Relaxed structures: CdSb2

In CdSb2, every Cd atom was replaced by Zn or Hg. Each began in the structure of CdSb2, and the atoms and the lattice relaxed within its symmetry.

CdSb2 (P-3m1), relaxed in TM (VASP):
{"group": "P-3m1", "cell": {"a": 4.092, "c": 5.538}, "sites": [["Cd", "1a", 0, 0, 0], ["Sb", "2d", "1/3", "2/3", 0.3379]]}

CdSb2 (P-3m1), relaxed in WC (SIESTA):
{"group": "P-3m1", "cell": {"a": 4.153, "c": 5.429}, "sites": [["Cd", "1a", 0, 0, 0], ["Sb", "2d", "1/3", "2/3", 0.3314]]}

ZnSb2 (P-3m1), relaxed in r2SCAN (VASP):
{"group": "P-3m1", "cell": {"a": 4.106, "c": 5.067}, "sites": [["Sb", "2d", "1/3", "2/3", 0.3127], ["Zn", "1a", 0, 0, 0]]}

ZnSb2 (P-3m1), relaxed in PBEsol (VASP):
{"group": "P-3m1", "cell": {"a": 4.072, "c": 4.993}, "sites": [["Sb", "2d", "1/3", "2/3", 0.3077], ["Zn", "1a", 0, 0, 0]]}

ZnSb2 (P-3m1), relaxed in TM (VASP):
{"group": "P-3m1", "cell": {"a": 4.043, "c": 4.973}, "sites": [["Sb", "2d", "1/3", "2/3", 0.3063], ["Zn", "1a", 0, 0, 0]]}

ZnSb2 (P-3m1), relaxed in WC (SIESTA):
{"group": "P-3m1", "cell": {"a": 4.079, "c": 5.01}, "sites": [["Sb", "2d", "1/3", "2/3", 0.3056], ["Zn", "1a", 0, 0, 0]]}

HgSb2 (P-3m1), relaxed in r2SCAN (VASP):
{"group": "P-3m1", "cell": {"a": 4.261, "c": 5.7}, "sites": [["Hg", "1a", 0, 0, 0], ["Sb", "2d", "1/3", "2/3", 0.3577]]}

HgSb2 (P-3m1), relaxed in PBEsol (VASP):
{"group": "P-3m1", "cell": {"a": 4.16, "c": 5.546}, "sites": [["Hg", "1a", 0, 0, 0], ["Sb", "2d", "1/3", "2/3", 0.3454]]}

HgSb2 (P-3m1), relaxed in TM (VASP):
{"group": "P-3m1", "cell": {"a": 4.116, "c": 5.609}, "sites": [["Hg", "1a", 0, 0, 0], ["Sb", "2d", "1/3", "2/3", 0.3466]]}

HgSb2 (P-3m1), relaxed in WC (SIESTA):
{"group": "P-3m1", "cell": {"a": 4.156, "c": 5.414}, "sites": [["Hg", "1a", 0, 0, 0], ["Sb", "2d", "1/3", "2/3", 0.3326]]}

ZnSb2 (P-3m1), held on the lattice of CdSb2, relaxed in r2SCAN (VASP):
{"group": "P-3m1", "cell": {"a": 4.186, "c": 5.576}, "sites": [["Sb", "2d", "1/3", "2/3", 0.3376], ["Zn", "1a", 0, 0, 0]]}

ZnSb2 (P-3m1), held on the lattice of CdSb2, relaxed in PBEsol (VASP):
{"group": "P-3m1", "cell": {"a": 4.138, "c": 5.488}, "sites": [["Sb", "2d", "1/3", "2/3", 0.33], ["Zn", "1a", 0, 0, 0]]}

ZnSb2 (P-3m1), held on the lattice of CdSb2, relaxed in TM (VASP):
{"group": "P-3m1", "cell": {"a": 4.091, "c": 5.541}, "sites": [["Sb", "2d", "1/3", "2/3", 0.3291], ["Zn", "1a", 0, 0, 0]]}

ZnSb2 (P-3m1), held on the lattice of CdSb2, relaxed in WC (SIESTA):
{"group": "P-3m1", "cell": {"a": 4.153, "c": 5.431}, "sites": [["Sb", "2d", "1/3", "2/3", 0.3216], ["Zn", "1a", 0, 0, 0]]}
